Relaxed structures: Ge3Si

Biaxial strain was applied to Ge3Si in the (001) plane. Positive strain is tensile. The atoms and the rest of the lattice relaxed, so that the only stress is the imposed one.

Ge3Si (P-4m2), relaxed in vdW-DF-cx (VASP):
{"group": "P-4m2", "cell": {"a": 4.001, "c": 5.651}, "sites": [["Ge", "1c", 0.5, 0.5, 0.5], ["Ge", "2g", 0, 0.5, 0.2434], ["Si", "1a", 0, 0, 0]]}

Ge3Si (P-4m2), -3% biaxial strain in the (001) plane, relaxed in r2SCAN (VASP):
{"group": "P-4m2", "cell": {"a": 3.849, "c": 5.719}, "sites": [["Ge", "1c", 0.5, 0.5, 0.5], ["Ge", "2g", 0, 0.5, 0.2444], ["Si", "1a", 0, 0, 0]]}

Ge3Si (P-4m2), -3% biaxial strain in the (001) plane, relaxed in vdW-DF-cx (VASP):
{"group": "P-4m2", "cell": {"a": 3.881, "c": 5.784}, "sites": [["Ge", "1c", 0.5, 0.5, 0.5], ["Ge", "2g", 0, 0.5, 0.2436], ["Si", "1a", 0, 0, 0]]}

Ge3Si (P-4m2), -3% biaxial strain in the (001) plane, relaxed in PBE (CP2K):
{"group": "P-4m2", "cell": {"a": 3.9, "c": 5.8}, "sites": [["Ge", "1c", 0.5, 0.5, 0.5], ["Ge", "2g", 0, 0.5, 0.2437], ["Si", "1a", 0, 0, 0]]}

Ge3Si (P-4m2), -1.5% biaxial strain in the (001) plane, relaxed in r2SCAN (VASP):
{"group": "P-4m2", "cell": {"a": 3.908, "c": 5.66}, "sites": [["Ge", "1c", 0.5, 0.5, 0.5], ["Ge", "2g", 0, 0.5, 0.2443], ["Si", "1a", 0, 0, 0]]}

Ge3Si (P-4m2), -1.5% biaxial strain in the (001) plane, relaxed in PBEsol (Quantum ESPRESSO):
{"group": "P-4m2", "cell": {"a": 3.904, "c": 5.661}, "sites": [["Ge", "1c", 0.5, 0.5, 0.5], ["Ge", "2g", 0, 0.5, 0.2442], ["Si", "1a", 0, 0, 0]]}

Ge3Si (P-4m2), -1.5% biaxial strain in the (001) plane, relaxed in vdW-DF-cx (VASP):
{"group": "P-4m2", "cell": {"a": 3.941, "c": 5.717}, "sites": [["Ge", "1c", 0.5, 0.5, 0.5], ["Ge", "2g", 0, 0.5, 0.2435], ["Si", "1a", 0, 0, 0]]}

Ge3Si (P-4m2), -1.5% biaxial strain in the (001) plane, relaxed in PBE (CP2K):
{"group": "P-4m2", "cell": {"a": 3.961, "c": 5.74}, "sites": [["Ge", "1c", 0.5, 0.5, 0.5], ["Ge", "2g", 0, 0.5, 0.2436], ["Si", "1a", 0, 0, 0]]}

Ge3Si (P-4m2), +1.5% biaxial strain in the (001) plane, relaxed in r2SCAN (VASP):
{"group": "P-4m2", "cell": {"a": 4.027, "c": 5.542}, "sites": [["Ge", "1c", 0.5, 0.5, 0.5], ["Ge", "2g", 0, 0.5, 0.2441], ["Si", "1a", 0, 0, 0]]}

Ge3Si (P-4m2), +1.5% biaxial strain in the (001) plane, relaxed in PBEsol (Quantum ESPRESSO):
{"group": "P-4m2", "cell": {"a": 4.023, "c": 5.532}, "sites": [["Ge", "1c", 0.5, 0.5, 0.5], ["Ge", "2g", 0, 0.5, 0.2439], ["Si", "1a", 0, 0, 0]]}

Ge3Si (P-4m2), +1.5% biaxial strain in the (001) plane, relaxed in vdW-DF-cx (VASP):
{"group": "P-4m2", "cell": {"a": 4.061, "c": 5.583}, "sites": [["Ge", "1c", 0.5, 0.5, 0.5], ["Ge", "2g", 0, 0.5, 0.2433], ["Si", "1a", 0, 0, 0]]}

Ge3Si (P-4m2), +1.5% biaxial strain in the (001) plane, relaxed in PBE (CP2K):
{"group": "P-4m2", "cell": {"a": 4.081, "c": 5.621}, "sites": [["Ge", "1c", 0.5, 0.5, 0.5], ["Ge", "2g", 0, 0.5, 0.2434], ["Si", "1a", 0, 0, 0]]}

Ge3Si (P-4m2), +3% biaxial strain in the (001) plane, relaxed in r2SCAN (VASP):
{"group": "P-4m2", "cell": {"a": 4.087, "c": 5.482}, "sites": [["Ge", "1c", 0.5, 0.5, 0.5], ["Ge", "2g", 0, 0.5, 0.2439], ["Si", "1a", 0, 0, 0]]}

Ge3Si (P-4m2), +3% biaxial strain in the (001) plane, relaxed in PBEsol (Quantum ESPRESSO):
{"group": "P-4m2", "cell": {"a": 4.083, "c": 5.466}, "sites": [["Ge", "1c", 0.5, 0.5, 0.5], ["Ge", "2g", 0, 0.5, 0.2438], ["Si", "1a", 0, 0, 0]]}

Ge3Si (P-4m2), +3% biaxial strain in the (001) plane, relaxed in vdW-DF-cx (VASP):
{"group": "P-4m2", "cell": {"a": 4.121, "c": 5.514}, "sites": [["Ge", "1c", 0.5, 0.5, 0.5], ["Ge", "2g", 0, 0.5, 0.2433], ["Si", "1a", 0, 0, 0]]}

Ge3Si (P-4m2), +3% biaxial strain in the (001) plane, relaxed in MS2 (GPAW):
{"group": "P-4m2", "cell": {"a": 4.087, "c": 5.478}, "sites": [["Ge", "1c", 0.5, 0.5, 0.5], ["Ge", "2g", 0, 0.5, 0.2442], ["Si", "1a", 0, 0, 0]]}

Ge3Si (P-4m2), +3% biaxial strain in the (001) plane, relaxed in PBE (CP2K):
{"group": "P-4m2", "cell": {"a": 4.141, "c": 5.561}, "sites": [["Ge", "1c", 0.5, 0.5, 0.5], ["Ge", "2g", 0, 0.5, 0.2434], ["Si", "1a", 0, 0, 0]]}

Ge3Si (P-4m2), +3% biaxial strain in the (001) plane, other dimensions held, relaxed in r2SCAN (VASP):
{"group": "P-4m2", "cell": {"a": 4.087, "c": 5.607}, "sites": [["Ge", "1c", 0.5, 0.5, 0.5], ["Ge", "2g", 0, 0.5, 0.2441], ["Si", "1a", 0, 0, 0]]}

Ge3Si (P-4m2), +3% biaxial strain in the (001) plane, other dimensions held, relaxed in PBEsol (Quantum ESPRESSO):
{"group": "P-4m2", "cell": {"a": 4.083, "c": 5.597}, "sites": [["Ge", "1c", 0.5, 0.5, 0.5], ["Ge", "2g", 0, 0.5, 0.244], ["Si", "1a", 0, 0, 0]]}

Ge3Si (P-4m2), +3% biaxial strain in the (001) plane, other dimensions held, relaxed in vdW-DF-cx (VASP):
{"group": "P-4m2", "cell": {"a": 4.121, "c": 5.651}, "sites": [["Ge", "1c", 0.5, 0.5, 0.5], ["Ge", "2g", 0, 0.5, 0.2435], ["Si", "1a", 0, 0, 0]]}

Ge3Si (P-4m2), +3% biaxial strain in the (001) plane, other dimensions held, relaxed in PBE (CP2K):
{"group": "P-4m2", "cell": {"a": 4.141, "c": 5.681}, "sites": [["Ge", "1c", 0.5, 0.5, 0.5], ["Ge", "2g", 0, 0.5, 0.2435], ["Si", "1a", 0, 0, 0]]}
